Relaxed structures: ZrTiSi2

Films of ZrTiSi2 were cut with (100) or (110) faces. Each has the bulk's composition, and bare surfaces. Indices refer to the conventional cell of the ordered crystal (Pmn21). The in-plane lattice was held at the bulk's, and all atoms relaxed.

The (110) surface of ZrTiSi2 (Pmn21), 9.7 Å film, relaxed in PBEsol (VASP):
24
Lattice="5.1409 0 0 0 7.6514 0 0 0 22.3282" pbc="T T F"
Si 0.658 6.615 6.508
Ti 3.234 6.148 7.062
Zr 1.939 1.315 7.437
Si 4.479 0.585 7.689
Si 1.888 4.01 7.87
Zr 4.494 3.155 8.524
Ti 0.627 6.08 9.017
Si 3.277 5.359 9.396
Si 0.703 0.875 9.74
Ti 3.22 0.176 10.076
Zr 1.919 3.142 10.568
Si 4.406 2.274 11.061
Si 1.836 5.779 11.267
Zr 4.49 4.91 11.76
Ti 0.65 0.225 12.252
Si 3.273 7.177 12.588
Si 0.707 2.693 12.933
Ti 3.198 1.973 13.311
Zr 1.923 4.898 13.804
Si 4.458 4.042 14.458
Si 1.908 7.467 14.64
Zr 4.51 6.738 14.891
Ti 0.663 1.905 15.266
Si 3.229 1.438 15.82
